Relaxed structures: SiO2

A uniaxial stress strained SiO2 along [100]. Positive strain is tensile. The atoms and the rest of the lattice relaxed, so that the only stress is the imposed one.

SiO2 (C2221), -1% uniaxial strain along [100], relaxed in PBE (Quantum ESPRESSO):
{"group": "C222_1", "cell": {"a": 4.983, "b": 8.9, "c": 8.364}, "sites": [["O", "4a", 0.1795, 0.5, 0.5], ["O", "4b", 0, 0.3457, 0.25], ["O", "8c", 0.1765, 0.2837, 0.956], ["Si", "8c", 0.0795, 0.3363, 0.4371]]}

SiO2 (C2221), -0.5% uniaxial strain along [100], relaxed in PBE (Quantum ESPRESSO):
{"group": "C222_1", "cell": {"a": 5.008, "b": 8.9, "c": 8.375}, "sites": [["O", "4a", 0.1747, 0.5, 0.5], ["O", "4b", 0, 0.3448, 0.25], ["O", "8c", 0.1791, 0.2831, 0.9574], ["Si", "8c", 0.077, 0.3359, 0.4372]]}

SiO2 (C2221), +0.5% uniaxial strain along [100], relaxed in PBE (Quantum ESPRESSO):
{"group": "C222_1", "cell": {"a": 5.058, "b": 8.904, "c": 8.391}, "sites": [["O", "4a", 0.1652, 0.5, 0.5], ["O", "4b", 0, 0.3428, 0.25], ["O", "8c", 0.1829, 0.2815, 0.9597], ["Si", "8c", 0.0727, 0.3353, 0.4374]]}

SiO2 (C2221), +1% uniaxial strain along [100], relaxed in PBE (Quantum ESPRESSO):
{"group": "C222_1", "cell": {"a": 5.084, "b": 8.891, "c": 8.425}, "sites": [["O", "4a", 0.1577, 0.5, 0.5], ["O", "4b", 0, 0.342, 0.25], ["O", "8c", 0.1916, 0.2823, 0.9629], ["Si", "8c", 0.0666, 0.335, 0.4375]]}

SiO2 (C2221), +1% uniaxial strain along [100], other dimensions held, relaxed in PBE (Quantum ESPRESSO):
{"group": "C222_1", "cell": {"a": 5.084, "b": 8.902, "c": 8.38}, "sites": [["O", "4a", 0.1621, 0.5, 0.5], ["O", "4b", 0, 0.342, 0.25], ["O", "8c", 0.1833, 0.2807, 0.9602], ["Si", "8c", 0.0718, 0.3349, 0.4376]]}
